Trigonal Ca3Sc3Ge2TaO14 from first principles

Ca3Sc3Ge2TaO14 was built from Ca3Ga3Si2TaO14 (P321) by replacing Ga by Sc, then replacing Si by Ge.

Structure relaxed by HSE06 in the program VASP. Relaxed separately: r2SCAN (VASP) and the machine-learned potential MACE-MPA-0.

Computing times, on virtual CPUs of a shared Intel Xeon server
Method | k-points | One run
HSE06 (VASP) | 2×2×3 | 17 min on 16 CPUs
r2SCAN (VASP) | 3×3×4 | 4.9 min on 4 CPUs
TPSS (VASP) | 3×3×4 | 8.5 min on 2 CPUs
TM (VASP) | 3×3×4 | 5.4 min on 4 CPUs
MACE-MPA-0 | n/a | under 1 s on 1 CPU
One run is the wall time to compute the 23-atom cell from scratch, at fixed geometry with those k-points, plus any analysis of its bands, orbitals and charges, which differs between methods. Semilocal runs correct the energies, forces and stresses of HSE06 (VASP) for a coarse k-mesh, and a single run's time leaves them out.

The HSE06 k-mesh is coarse, which can put its gap about 0.05 eV off.

Property | Method and value
Band gap (eV) | HSE06 gives 5.97, r2SCAN gives 4.80
Formation energy (eV/atom) | HSE06 gives −3.022, r2SCAN gives −3.139, MACE-MPA-0 gives −3.028
Volume per atom (Å³) | HSE06 gives 13.47, r2SCAN gives 13.47, MACE-MPA-0 gives 13.86
Harmonic-mean electron mass (m_e) | r2SCAN gives 0.588

In HSE06 the gap is direct; the valence edge is mainly O p.

At 0 K, MACE-MPA-0 finds it unstable, with imaginary vibration at the zone centre (down to 71i cm⁻¹).

The crystal is trigonal (P321). Its primitive cell in extended XYZ format, in Å:
23
Lattice="8.2747 0 0 -4.1374 7.1661 0 0 0 5.2262" pbc="T T T"
O 0 4.777 1.205
O 4.137 2.389 4.021
O -0.513 1.442 1.262
O 3.145 6.001 1.262
O -2.632 6.889 1.262
O 1.505 0.277 3.964
O 3.624 5.724 3.964
O 7.282 1.165 3.964
O -1.603 4.77 3.67
O 0.808 3.393 3.67
O 0.795 6.169 3.67
O 4.932 0.997 1.557
O 2.535 2.397 1.557
O 4.946 3.773 1.557
Ge 0 4.777 2.934
Ge 4.137 2.389 2.293
Ca 3.493 0 0
Ca -1.746 3.025 0
Ca 2.391 4.142 0
Sc 6.338 0 2.613
Sc -3.169 5.489 2.613
Sc 0.969 1.677 2.613
Ta 0 0 0